ZrPbSe4 (P-3m1)

ZrPbSe4 was built from ZrSnSe4 (P-3m1; itself made from SnSe2 by substitution) by replacing Sn by Pb.

How was it computed?
Structure relaxed by PBE+D3(BJ) in the program VASP.

Computing times, on virtual CPUs of a shared server
Method | k-points | One run
PBE+D3(BJ) (VASP) | 10×10×2 | 3.7 min on 2 CPUs
One run is the wall time to compute the 12-atom cell from scratch, at fixed geometry with those k-points, plus any analysis of its bands, orbitals and charges, which differs between methods.

A machine-learned potential finds that this structure, once disturbed, distorts and gains at least 35 meV per atom. The density of states is a broadened average over interpolated bands, and can be 20% or more from the value at the Fermi level itself.

Where are the atoms?
The crystal is trigonal (P-3m1). Its primitive cell in POSCAR format:
ZrPbSe4
1.0
1.9278 -3.3391 0
1.9278 3.3391 0
0 0 23.7486
Se Zr Pb
8 2 2
Direct
0.3333 0.6667 0.8079
0.6667 0.3333 0.6904
0.3333 0.6667 0.0411
0.6667 0.3333 0.9589
0.3333 0.6667 0.3096
0.6667 0.3333 0.1921
0.3333 0.6667 0.5602
0.6667 0.3333 0.4398
0 0 0.6252
0 0 0.3748
0 0 0.8796
0 0 0.1204

What does the calculation predict?
Property | PBE+D3(BJ)
Formation energy (eV/atom) | −0.679
Volume per atom (Å³) | 25.48
Density of states within 0.4 eV of E_F (states/eV per atom) | 0.41

It has no band gap in PBE+D3(BJ), and the states at the Fermi level are mainly Se p.